PbSO (P21212)

PbSO was derived from PbO2 (Pbcn) by replacing 50% of the O by S in an ordered pattern.

Method
The geometry is from r2SCAN (our DFT code, 500 eV cutoff) under symmetry constraints. Values from PBEsol (our DFT code) and the machine-learned potential MACE-MPA-0 follow a separate relaxation.

Computing times, on virtual CPUs of a shared AMD EPYC server
Method | k-points | One run
r2SCAN (our DFT code) | 7×6×6 | 3.2 min on 1 CPU
r2SCAN (VASP) | 7×6×6 | not given
PBEsol (our DFT code) | 7×6×6 | 2.3 min on 1 CPU
LAK (VASP) | 7×6×6 | not given
HSE06 (our DFT code) | 4×3×4 | 1.7 min on 2 CPUs
HSE12 (VASP) | 4×3×4 | not given
MACE-MPA-0 | n/a | under 1 s on 1 CPU
One run is the wall time to compute the 12-atom cell from scratch, at fixed geometry with those k-points, plus any analysis of its bands, orbitals and charges, which differs between methods.

An atom moved by 1.2 Å as the cell relaxed, so its bonds may not be those that it was built with. The cell's proportions changed by 57% as it relaxed. The formation energy's elemental references include the S8 molecule.

Properties
Formation energy (eV/atom): r2SCAN gives −0.596, PBEsol gives −0.525, MACE-MPA-0 gives −0.608
Volume per atom (Å³): r2SCAN gives 21.46, PBEsol gives 20.68, MACE-MPA-0 gives 22.88

It has no band gap in r2SCAN.

Stability
At 0 K, MACE-MPA-0 finds a vibration that is very soft or unstable.

Structure
Orthorhombic, P21212 (No. 18), with a = 4.837 Å, b = 5.994 Å, c = 8.881 Å
S 4c (0.804, 0.055, 0.326)
O 4c (0.275, 0.336, 0.093)
Pb 2a (0, 0, 0.717), 2b (1/2, 0, 0.059)